Sn5CdTe6 (C2/m)

This crystal was built from Sn5GeTe6 (C2/m) by replacing Ge by Cd.

Method
r2SCAN: meta-GGA DFT (VASP), gave the structure
PBEsol: plane-wave DFT (VASP), relaxed for itself
PET-OMat-S: machine-learned potential, relaxed for itself

Computing times, on virtual CPUs of a shared Intel Xeon server
Method | k-points | One run
r2SCAN (VASP) | 5×5×4 | not given
r2SCAN (GPAW) | 5×5×4 | 18 min on 8 CPUs
PBEsol (VASP) | 5×5×4 | not given
HSE06 (VASP) | 3×3×2 | not given
PET-OMat-S | n/a | under 1 s on 1 CPU
One run is the wall time to compute the 12-atom cell from scratch, at fixed geometry with those k-points, plus any analysis of its bands, orbitals and charges, which differs between methods.

Structure
The crystal is monoclinic (C2/m). Its primitive cell in fractional coordinates:
a, b, c = 7.743, 7.743, 7.745 Å; α, β, γ = 99.59°, 99.59°, 120.06°
Cd 0.5 0.5 0.5
Sn 0 0 0
Sn 0.6668 0.3332 0
Sn 0.3332 0.6668 0
Sn 0.8333 0.1667 0.5
Sn 0.1667 0.8333 0.5
Te 0.2553 0.2553 0.7451
Te 0.7447 0.7447 0.2549
Te 0.9088 0.5825 0.7461
Te 0.0912 0.4175 0.2539
Te 0.4175 0.0912 0.2539
Te 0.5825 0.9088 0.7461

Cd has 6 Te at 3.10 Å; Sn has 6 Te at 3.15 to 3.22 Å.

Stability
At 0 K, PET-OMat-S finds no imaginary vibration at the zone centre.

Properties
Property | r2SCAN | PBEsol | PET-OMat-S
Formation energy (eV/atom) | −0.284 | −0.283 | −0.297
Volume per atom (Å³) | 31.58 | 30.39 | 32.24
Bulk modulus (GPa) | n/a | n/a | 40

It has no band gap in r2SCAN.